Relaxed structures: GeSi2C2

The amount of In in GeSi2C2 was varied, by putting it in place of one Si atom (next to 3 C) in cells of 30 and 10 atoms. In each cell the atoms and the lattice relaxed.

GeSi2C2 (R3m), relaxed in PBEsol (VASP):
{"group": "R3m", "cell": {"a": 3.206, "c": 41.684}, "sites": [["C", "3a", 0, 0, 0.1055], ["C", "3a", 0, 0, 0.2926], ["C", "3a", 0, 0, 0.5023], ["C", "3a", 0, 0, 0.8995], ["Ge", "3a", 0, 0, 0.455], ["Ge", "3a", 0, 0, 0.8517], ["Si", "3a", 0, 0, 0.0605], ["Si", "3a", 0, 0, 0.2469], ["Si", "3a", 0, 0, 0.6398], ["Si", "3a", 0, 0, 0.6963]]}

In substituting for Si (next to 3 C) in GeSi2C2 (R3m), 8.33% In, relaxed in PBEsol (VASP):
30
Lattice="4.8862 -2.821 -0.0017 4.8862 2.821 -0.0009 -1.6324 0.9425 13.9369" pbc="T T T"
In 3.254 1.882 1.054
Si 4.884 -0.938 1.207
Si 6.512 1.882 1.207
C 3.255 -1.673 1.755
C 1.448 0.839 1.756
C 5.061 0.839 1.755
Si 3.255 -1.852 3.627
Si 1.603 0.928 3.627
Si 4.907 0.928 3.627
C 3.256 0.016 4.227
C 6.526 -0.006 4.222
C 4.872 2.815 4.227
Ge 3.256 0.01 6.21
Ge 6.522 -0.004 6.201
Ge 4.876 2.817 6.21
C 4.889 -0.937 6.866
C 3.252 1.884 6.889
C 6.514 1.877 6.866
Ge 4.891 -0.936 8.834
Ge 3.25 1.885 8.847
Ge 6.514 1.875 8.834
C 3.271 -1.87 9.505
C 1.626 0.923 9.506
C 4.873 0.948 9.506
Si 3.304 -1.847 11.382
Si 1.623 0.884 11.383
Si 4.842 0.966 11.382
Si 6.518 -0.002 12.477
Si 3.256 0.005 12.686
Si 4.881 2.82 12.686

In substituting for Si (next to 3 C) in GeSi2C2 (R3m), 25% In, relaxed in PBEsol (VASP):
10
Lattice="-3.3132 0 0 1.6566 -2.8693 0 1.6566 0.9564 14.349" pbc="T T T"
In -1.657 -0.956 1.088
C 0 -1.913 2.018
Si 0 -1.913 3.852
C 0 0 4.46
Ge 0 0 6.435
C -1.657 -0.956 7.1
Ge 1.657 -0.956 9.059
C 0 -1.913 9.724
Si 0 -1.913 11.596
Si 0 0 12.825
